CuAlCr2Se6 (R3)

CuAlCr2Se6 was modelled from CuAlCr2Te6 (R3; itself made from GeCrTe3 by substitution) by replacing Te by Se.

Method
Quantum ESPRESSO relaxed the cell in PBEsol, with GBRV 1.5 ultrasoft PBEsol pseudopotentials, cutoffs of 45 Ry for the orbitals and 360 Ry for the density, and Gaussian smearing of 0.1 eV. A copy was also relaxed with the machine-learned potential MACE-MPA-0.

Computing times, on virtual CPUs of a shared server
Method | k-points | One run
PBEsol (Quantum ESPRESSO) | 5×5×5 | 2.5 min on 8 CPUs
HSE06 (VASP) | 3×3×3 | not given
MACE-MPA-0 | n/a | under 1 s on 1 CPU
One run is the wall time to compute the 10-atom cell from scratch, at fixed geometry with those k-points, plus any analysis of its bands, orbitals and charges, which differs between methods.

The density of states is a broadened average over interpolated bands, and can be 20% or more from the value at the Fermi level itself. Bulk CuAlCr2Se6 was computed with parallel spins. At its relaxed geometry under PBEsol, one antiparallel start ends about 70 meV per magnetic atom higher, and no other order was tried.

Structure
Trigonal, R3 (No. 146, hexagonal axes), with a = 6.240 Å, c = 16.866 Å
Al 3a (0, 0, 0.0210)
Cr 3a (0, 0, 0.3489), 3a (0, 0, 0.6808)
Cu 3a (0, 0, 0.8530)
Se 9b (0.0100, 0.3312, 0.2668), 9b (0.0037, 0.6597, 0.0986)

Properties
Property | PBEsol | MACE-MPA-0
Formation energy (eV/atom) | −0.446 | −0.477
Spin moment per atom (μB) | 0.47 | n/a
Volume per atom (Å³) | 18.96 | 20.38
Bulk modulus (GPa) | n/a | 38
Density of states at E_F (states/eV per atom) | 0.55 | n/a

It has no band gap in PBEsol, and the states at the Fermi level are mainly Se p and Cr d.

Stability
At 0 K, MACE-MPA-0 finds no imaginary vibration in a supercell of 80 atoms.